CuRhAl (Pmmm)

CuRhAl was modelled from RuRhAl (Pmmm; itself made from Al2Cu by substitution) by replacing Ru by Cu.

We optimised the atoms and lattice with plane-wave PBEsol in VASP, keeping the symmetry. For comparison we relaxed it with the machine-learned potential SevenNet-0.

Computing times, on virtual CPUs of a shared server
Method | k-points | One run
PBEsol (VASP) | 13×8×9 | 67 s on 1 CPU
r2SCAN (VASP) | 13×8×9 | 5.7 min on 1 CPU
SevenNet-0 | n/a | under 1 s on 1 CPU
One run is the wall time to compute the 3-atom cell from scratch, at fixed geometry with those k-points, plus any analysis of its bands, orbitals and charges, which differs between methods.

The density of states is a broadened average over interpolated bands, and can be 20% or more from the value at the Fermi level itself. The Fermi velocity is from interpolated bands, which at times puts it 10 to 20% too low.

Method | Formation energy (eV/atom) | Volume per atom (Å³) | Density of states at E_F (states/eV per atom) | Mean Fermi velocity (10⁵ m/s)
PBEsol | −0.265 | 15.71 | 0.38 | 7.1
SevenNet-0 | −0.322 | 16.11 | n/a | n/a

It has no band gap in PBEsol, and the states at the Fermi level are mainly Rh d and Cu d.

At 0 K, SevenNet-0 finds almost no stiffness against one strain.

The crystal is orthorhombic (Pmmm). Its primitive cell in extended XYZ format, in Å:
3
Lattice="2.8224 0 0 0 4.1623 0 0 0 4.0122" pbc="T T T"
Al 1.411 0 2.006
Cu 1.411 2.081 0
Rh 0 0 0